Relaxed structures: CdZn3O4

In CdZn3O4, every Zn atom was replaced by Mg, Cu or Sn. Each began in the structure of CdZn3O4, and the atoms and the lattice relaxed within its symmetry.

CdCu3O4 (P3m1), relaxed in PBEsol (VASP):
{"group": "P3m1", "cell": {"a": 3.204, "c": 10.981}, "sites": [["Cd", "1a", 0, 0, 0.2383], ["Cu", "1a", 0, 0, 0.7485], ["Cu", "1b", "1/3", "2/3", 0.5128], ["Cu", "1b", "1/3", "2/3", 0.9827], ["O", "1a", 0, 0, 0.0389], ["O", "1a", 0, 0, 0.5736], ["O", "1b", "1/3", "2/3", 0.3397], ["O", "1b", "1/3", "2/3", 0.8054]]}

CdSn3O4 (P3m1), unstable to distortion according to a learned potential, relaxed in PBEsol (VASP):
{"group": "P3m1", "cell": {"a": 3.769, "c": 11.81}, "sites": [["Cd", "1a", 0, 0, 0.2835], ["O", "1a", 0, 0, 0.4742], ["O", "1a", 0, 0, 0.9786], ["O", "1b", "1/3", "2/3", 0.3203], ["O", "1b", "1/3", "2/3", 0.8517], ["Sn", "1a", 0, 0, 0.7876], ["Sn", "1b", "1/3", "2/3", 0.0313], ["Sn", "1b", "1/3", "2/3", 0.5128]]}

CdSn3O4 (P3m1), held on the lattice of CdZn3O4, relaxed in PBEsol (VASP):
{"group": "P3m1", "cell": {"a": 3.299, "c": 10.906}, "sites": [["Cd", "1a", 0, 0, 0.2564], ["O", "1a", 0, 0, 0.4748], ["O", "1a", 0, 0, 0.977], ["O", "1b", "1/3", "2/3", 0.3368], ["O", "1b", "1/3", "2/3", 0.8476], ["Sn", "1a", 0, 0, 0.7599], ["Sn", "1b", "1/3", "2/3", 0.0528], ["Sn", "1b", "1/3", "2/3", 0.5348]]}
